Ca2Fe2ZnSn6 (Cmcm)

The starting structure is that of Ca2Zn3Sn6 (Cmcm), with the Zn on one of its sites replaced by Fe.

VASP relaxed the atoms and the lattice in PBE, with PBE PAW potentials (Ca_pv, Fe_pv, Zn, Sn_d), a 520 eV cutoff, Gaussian smearing of 0.1 eV and 4×4×4 k-points along the computed cell's own vectors. The spins are collinear and spin–orbit coupling is left out, so no moment has an orbital part. An atom's moment is the part within a sphere round it, so the atoms' moments needn't add up to the cell's. In a test, such moments on V to Ni lay typically 0.2 to 0.4 μB from measured ordered moments. In a test, a search of spin orders like the one below ended with antiparallel spins for three in four known antiferromagnets, and with parallel ones for seven in eight ferromagnets.

Computing times, on virtual CPUs of a shared server
Method | k-points | Work | Runs | Total CPU time
PBE (VASP) | 4×4×4 | 1 cell of 22 atoms, relaxed | 8 | 20 h
A total includes any relaxation, mostly from another method's geometry, and further runs for band edges, spin states, other properties or references, whose cells and meshes can differ.

A machine-learned potential finds that the relaxed structure, once disturbed, distorts and gains about 8 meV per atom or more. The PBE formation energy is against the pure elements, each relaxed by the same method, and has no fitted corrections. In a test on known compounds, such values lay typically 0.05 eV per atom from measured enthalpies, and over 0.18 in one case of ten. It doesn't show whether the crystal is stable against other compounds.

Net spin moment of the 22-atom cell: PBE gives 0.00 μB
Formation energy: PBE gives −0.156 eV/atom
Volume: PBE gives 24.18 Å³ per atom

In PBE the state given has antiparallel spins that cancel, and no gap or one of under 0.1 eV. Its spins started with sizes of 3 μB on Fe. The crystal was first relaxed from a start with parallel spins, and two other patterns of signs were then tried at that geometry. The lower lay 32 meV per atom of Fe below the first state, so it was relaxed in its turn and is the one given. The first had parallel spins, with a net moment of 9.67 μB for this cell. An order that wasn't tried may lie lower. The relaxation kept the symmetry of the atoms and their starting spins. Any distortions of under 0.02 Å were then averaged out.

The crystal is orthorhombic (Cmcm). Its 22-atom cell in fractional coordinates:
a, b, c = 6.356, 6.338, 13.578 Å; α, β, γ = 76.5°, 90°, 90°
Ca 0.75 0.4048 0.1904
Ca 0.25 0.5952 0.8096
Ca 0.75 0.0923 0.8154
Ca 0.25 0.9077 0.1846
Fe 0.5 0.307 0
Fe 0 0.307 0
Fe 0.5 0.693 0
Fe 0 0.693 0
Zn 0.75 0.8591 0.2819
Zn 0.25 0.1409 0.7181
Sn 0.5184 0.9278 0.6097
Sn 0.4816 0.5376 0.3903
Sn 0.9816 0.9278 0.6097
Sn 0.0184 0.5376 0.3903
Sn 0.4816 0.0722 0.3903
Sn 0.5184 0.4624 0.6097
Sn 0.0184 0.0722 0.3903
Sn 0.9816 0.4624 0.6097
Sn 0.75 0.96 0.08
Sn 0.25 0.04 0.92
Sn 0.75 0.5659 0.8682
Sn 0.25 0.4341 0.1318

Spin moments in μB, in the same order of atoms:
PBE: 0.00 0.00 0.00 0.00 2.46 −2.46 2.46 −2.46 0.00 0.00 0.01 0.01 −0.01 −0.01 0.01 0.01 −0.01 −0.01 0.00 0.00 0.00 0.00